ScInSe2O6F2 (Pm)

ScInSe2O6F2 was modelled from ScSeO3F (P21/m) by replacing 50% of the Sc by Lu in an ordered pattern, then replacing Lu by In.

Method
The geometry is from r2SCAN (our DFT code, 500 eV cutoff) under symmetry constraints. Single-point runs followed with the hybrid HSE06 (our DFT code). Values from PBEsol (our DFT code) follow a separate relaxation.

Computing times, on virtual CPUs of a shared AMD EPYC server
Method | k-points | One run
r2SCAN (our DFT code) | 6×4×4 | 76 s on 1 CPU
PBEsol (our DFT code) | 6×4×4 | 48 s on 1 CPU
r2SCAN+D3(BJ)-ATM (our DFT code) | 6×4×4 | 53 s on 1 CPU
OFR2 (VASP) | 6×4×4 | not given
HSE06 (our DFT code) | 4×2×2 | 55 s on 1 CPU
DSH (our DFT code) | 4×2×2 | 71 s on 1 CPU
HSE06+BSE (VASP) | 6×4×4 | not given
One run is the wall time to compute the 12-atom cell from scratch, at fixed geometry with those k-points, plus any analysis of its bands, orbitals and charges, which differs between methods. One run of DSH (our DFT code) leaves out the run for its permittivity. The time of a method with +BSE in its name includes its semilocal bands and screening, but not the run whose gap it borrows.

Structure
Monoclinic, Pm (No. 6), with a = 4.162 Å, b = 6.689 Å, c = 6.349 Å, β = 93.7°
O 1b (0.113, 1/2, 0.468), 1a (0.915, 0, 0.540), 2c (0.024, 0.177, 0.175), 2c (0.960, 0.318, 0.821)
F 1b (0.538, 1/2, 0.133), 1a (0.462, 0, 0.873)
In 1b (0.039, 1/2, 0.125)
Sc 1a (0.959, 0, 0.876)
Se 1b (0.828, 1/2, 0.643), 1a (0.176, 0, 0.352)

Properties
Property | r2SCAN | HSE06 | PBEsol
Band gap (eV) | 4.13 | 5.19 | 3.53
Formation energy (eV/atom) | −2.015 | n/a | −1.892
Volume per atom (Å³) | 14.70 | n/a | 14.61
Mean static permittivity | 8.8 | n/a | 9.7
Harmonic-mean electron mass (m_e) | 1.631 | n/a | n/a
Harmonic-mean hole mass (m_e) | 1.85 | n/a | 1.64

In r2SCAN the gap is indirect; the valence edge is mainly O p; the conduction edge is mainly Se p and O p. Local-orbital optB88-vdW in the program SIESTA disagrees on the harmonic-mean electron mass, giving 0.875 m_e. The hybrid DSH in our DFT code disagrees on the band gap, giving 6.93 eV. Excitons were added by the Bethe-Salpeter equation (HSE06+BSE, in VASP), on r2SCAN bands moved rigidly to the gap of HSE06. In tests, such excitons' binding energies lay 10 to 90% above those of published calculations. The ions are held still. In a polar crystal their screening weakens the real binding, at times severalfold if it is well under 1 eV. The equation's k-mesh and limited bands can put its refractive index 5% off, or 10% near the absorption edge. HSE06's gap is often 1 to 3 eV too narrow in a wide-gap crystal, and about 1 eV in a thin film, which puts the excitons too low by as much, and an index up to 15% too high. In HSE06+BSE, the lowest direct exciton's binding energy is 1.32 eV, the lowest bright exciton's energy is 3.94 eV and the mean refractive index at 589 nm is 1.89. The binding energy counts from the smallest direct gap, and that exciton is bright.

Stability
At 0 K, r2SCAN finds no imaginary vibration at the zone centre, though PBEsol finds it unstable against strain.